Crystal record: Nd2Co2Zn3Sn (Cmcm)

The starting structure is that of La2Zn5Sn (Cmcm), with La replaced by Nd, and the Zn on one of its sites replaced by Co.

VASP relaxed the atoms and the lattice in PBE, with PBE PAW potentials (Co, Zn, Sn_d, Nd_3), a 520 eV cutoff, Gaussian smearing of 0.1 eV and 6×6×3 k-points along the computed cell's own vectors. The spins are collinear and spin–orbit coupling is left out, so no moment has an orbital part. An atom's moment is the part within a sphere round it, so the atoms' moments needn't add up to the cell's. In a test, such moments on V to Ni lay typically 0.2 to 0.4 μB from measured ordered moments. In a test, a search of spin orders like the one below ended with antiparallel spins for three in four known antiferromagnets, and with parallel ones for seven in eight ferromagnets.

Computing times, on virtual CPUs of a shared Intel Xeon server
Method | k-points | Work | Runs | Total CPU time
PBE (VASP) | 6×6×3 | 1 cell of 16 atoms, relaxed | 4 | 4.3 h
A total includes any relaxation, mostly from another method's geometry, and further runs for band edges, spin states, other properties or references, whose cells and meshes can differ.

The 4f electrons of Nd are frozen in the core, as in Nd³⁺, so no computed moment includes theirs. By Hund's rules the free ion has 3.27 μB, from spin and orbit together, and a crystal's field can lower that. The PBE formation energy is against the pure elements, each relaxed by the same method, and has no fitted corrections. In a test on known compounds, such values lay typically 0.05 eV per atom from measured enthalpies, and over 0.18 in one case of ten. It doesn't show whether the crystal is stable against other compounds.

Property | Method and value
Net spin moment of the 16-atom cell, without the 4f electrons of Nd | PBE gives 3.39 μB
Formation energy | PBE gives −0.274 eV/atom
Volume | PBE gives 19.78 Å³ per atom

In PBE the state given has parallel spins, and no gap or one of under 0.1 eV. Its spins started with sizes of 2.5 μB on Co. The crystal was first relaxed from a start with parallel spins, and two other patterns of signs were then tried at that geometry. The first state is the one given. The nearest other had antiparallel spins that cancel, and lay 21 meV per atom of Co above it. An order that wasn't tried may lie lower. The relaxation kept the symmetry of the atoms and their starting spins. Any distortions of under 0.02 Å were then averaged out.

The crystal is orthorhombic (Cmcm). Its 16-atom cell in POSCAR format:
Nd2Co2Zn3Sn
1.0
2.1809 -8.0005 0
2.1809 8.0005 0
0 0 9.0699
Co Zn Sn Nd
4 6 2 4
Direct
0.8226 0.1774 0.8747
0.1774 0.8226 0.1253
0.8226 0.1774 0.6253
0.1774 0.8226 0.3747
0.6693 0.3307 0.988
0.3307 0.6693 0.012
0.6693 0.3307 0.512
0.3307 0.6693 0.488
0.3962 0.6038 0.75
0.6038 0.3962 0.25
0.5618 0.4382 0.75
0.4382 0.5618 0.25
0.2109 0.7891 0.75
0.7891 0.2109 0.25
0 0 0
0 0 0.5

Spin moments in μB, without the 4f electrons of Nd, in the same order of atoms:
PBE: 1.10 1.10 1.10 1.10 −0.03 −0.03 −0.03 −0.03 −0.02 −0.02 0.00 0.00 −0.07 −0.07 −0.09 −0.09